BiSb5WO12 (P1)

This crystal was derived from Bi6WO12 (R-3) by replacing 83.3% of the Bi by Sb in an ordered pattern.

How was it computed?
The geometry is from r2SCAN (our DFT code, 500 eV cutoff). Single-point runs followed with the hybrid HSE06 (VASP). Values from PBEsol (our DFT code) follow a separate relaxation.

Computing times, on virtual CPUs of a shared AMD EPYC server
Method | k-points | One run
r2SCAN (our DFT code) | 3×3×3 | 2.1 min on 1 CPU
PBEsol (our DFT code) | 3×3×3 | 80 s on 1 CPU
DSH (VASP) | 2×2×2 | not given
HSE06 (VASP) | 2×2×2 | not given
One run is the wall time to compute the 19-atom cell from scratch, at fixed geometry with those k-points, plus any analysis of its bands, orbitals and charges, which differs between methods. One run of DSH (VASP) leaves out the run for its permittivity.

Spin-orbit coupling is left out of the properties listed below, though the crystal holds Bi, Sb and W.

Where are the atoms?
The crystal is triclinic (P1). Its primitive cell in POSCAR format:
BiSb5WO12
1.0
3.1393 5.1939 3.1371
-6.2934 0.0968 2.9873
3.3058 -5.2877 3.1347
O W Sb Bi
12 1 5 1
Direct
0.0907 0.2848 0.0084
0.9197 0.7216 0.9932
0.2898 0.9925 0.0578
0.7255 0.0084 0.9272
0.001 0.0813 0.2791
0.0167 0.9202 0.7143
0.5957 0.8104 0.4831
0.3979 0.1819 0.5065
0.7932 0.4897 0.5802
0.21 0.5178 0.4316
0.4753 0.5822 0.8189
0.5194 0.4087 0.2
0.9958 0.0033 0.9967
0.2938 0.5452 0.1729
0.7139 0.4623 0.8355
0.5377 0.1515 0.2724
0.1504 0.2798 0.5454
0.8434 0.7171 0.4541
0.4301 0.8412 0.7227

What does the calculation predict?
Property | Method and value
Band gap (eV) | r2SCAN gives 2.79, HSE06 gives 3.49, PBEsol gives 2.18
Formation energy (eV/atom) | r2SCAN gives −1.568, PBEsol gives −1.503
Volume per atom (Å³) | r2SCAN gives 16.19, PBEsol gives 15.22
Mean static permittivity | r2SCAN gives 19.7, PBEsol gives 28.1

In r2SCAN the gap is indirect; the valence edge is mainly O p.

What is known of its stability?
At 0 K, r2SCAN finds no imaginary vibration at the zone centre.